Relaxed structures: MgAgSe2O6

In MgAgSe2O6, a fraction x of the Se atoms was replaced by S. Every composition used one cell of 10 atoms with 2 of these sites, and the atoms and the lattice relaxed.

MgAgSe2O6 (C2/m), relaxed in rMS-RPBEl (VASP):
{"group": "C2/m", "cell": {"a": 8.784, "b": 5.501, "c": 6.61, "beta": 95.52}, "sites": [["Ag", "2a", 0, 0, 0], ["Mg", "2c", 0, 0, 0.5], ["O", "4i", 0.2336, 0, 0.5669], ["O", "8j", 0.0234, 0.2566, 0.2496], ["Se", "4i", 0.1506, 0.5, 0.2193]]}

MgAgSeSO6 (Cm), relaxed in PBEsol (our DFT code):
{"group": "Cm", "cell": {"a": 8.238, "b": 5.313, "c": 6.485, "beta": 93.34}, "sites": [["Ag", "2a", 0.4971, 0.5, 0.9938], ["Mg", "2a", 0.0029, 0, 0.5005], ["O", "2a", 0.2437, 0, 0.5806], ["O", "2a", 0.2597, 0.5, 0.4456], ["O", "4b", 0.0207, 0.2528, 0.2469], ["O", "4b", 0.4724, 0.2295, 0.7469], ["S", "2a", 0.3527, 0, 0.7721], ["Se", "2a", 0.1577, 0.5, 0.2196]]}

MgAgSeSO6 (Cm), relaxed in rMS-RPBEl (VASP):
{"group": "Cm", "cell": {"a": 8.658, "b": 5.368, "c": 6.612, "beta": 95.63}, "sites": [["Ag", "2a", 0.4944, 0.5, 0.9933], ["Mg", "2a", 0.0041, 0, 0.4999], ["O", "2a", 0.2367, 0, 0.5973], ["O", "2a", 0.2686, 0.5, 0.4328], ["O", "4b", 0.0257, 0.2528, 0.2479], ["O", "4b", 0.4673, 0.2276, 0.7445], ["S", "2a", 0.3556, 0, 0.7759], ["Se", "2a", 0.1545, 0.5, 0.216]]}

MgAgSeSO6 (Cm), relaxed in r2SCAN+D3(BJ) (our DFT code):
{"group": "Cm", "cell": {"a": 8.088, "b": 5.321, "c": 6.453, "beta": 93.01}, "sites": [["Ag", "2a", 0.4986, 0.5, 0.9936], ["Mg", "2a", 0.0023, 0, 0.5009], ["O", "2a", 0.2471, 0, 0.5737], ["O", "2a", 0.2557, 0.5, 0.4521], ["O", "4b", 0.0172, 0.2545, 0.2497], ["O", "4b", 0.4758, 0.2278, 0.7443], ["S", "2a", 0.3549, 0, 0.7664], ["Se", "2a", 0.1553, 0.5, 0.2252]]}

MgAgSeSO6 (Cm), relaxed in HSE06 (our DFT code):
{"group": "Cm", "cell": {"a": 8.409, "b": 5.299, "c": 6.512, "beta": 94.44}, "sites": [["Ag", "2a", 0.496, 0.5, 0.9937], ["Mg", "2a", 0.003, 0, 0.5], ["O", "2a", 0.2381, 0, 0.5899], ["O", "2a", 0.2657, 0.5, 0.4373], ["O", "4b", 0.0263, 0.2546, 0.248], ["O", "4b", 0.4674, 0.2276, 0.7455], ["S", "2a", 0.353, 0, 0.773], ["Se", "2a", 0.1567, 0.5, 0.2193]]}

MgAgS2O6 (C2/m), relaxed in PBEsol (our DFT code):
{"group": "C2/m", "cell": {"a": 7.606, "b": 5.284, "c": 6.871, "beta": 106.91}, "sites": [["Ag", "2a", 0, 0, 0], ["Mg", "2c", 0, 0, 0.5], ["O", "4i", 0.2476, 0, 0.449], ["O", "8j", 0.0876, 0.2663, 0.7459], ["S", "4i", 0.2028, 0.5, 0.7453]]}

MgAgS2O6 (C2/m), relaxed in rMS-RPBEl (VASP):
{"group": "C2/m", "cell": {"a": 7.854, "b": 5.379, "c": 7.101, "beta": 108.02}, "sites": [["Ag", "2a", 0, 0, 0], ["Mg", "2c", 0, 0, 0.5], ["O", "4i", 0.2365, 0, 0.4401], ["O", "8j", 0.0971, 0.2707, 0.7399], ["S", "4i", 0.2088, 0.5, 0.7426]]}

MgAgS2O6 (C2/m), relaxed in r2SCAN+D3(BJ) (our DFT code):
{"group": "C2/m", "cell": {"a": 7.589, "b": 5.275, "c": 6.817, "beta": 106.56}, "sites": [["Ag", "2a", 0, 0, 0], ["Mg", "2c", 0, 0, 0.5], ["O", "4i", 0.2479, 0, 0.4504], ["O", "8j", 0.0847, 0.2676, 0.7431], ["S", "4i", 0.1999, 0.5, 0.7428]]}

MgAgS2O6 (C2/m), relaxed in HSE06 (our DFT code):
{"group": "C2/m", "cell": {"a": 7.708, "b": 5.3, "c": 6.947, "beta": 106.84}, "sites": [["Ag", "2a", 0, 0, 0], ["Mg", "2c", 0, 0, 0.5], ["O", "4i", 0.2408, 0, 0.4436], ["O", "8j", 0.0903, 0.2698, 0.7404], ["S", "4i", 0.203, 0.5, 0.7418]]}
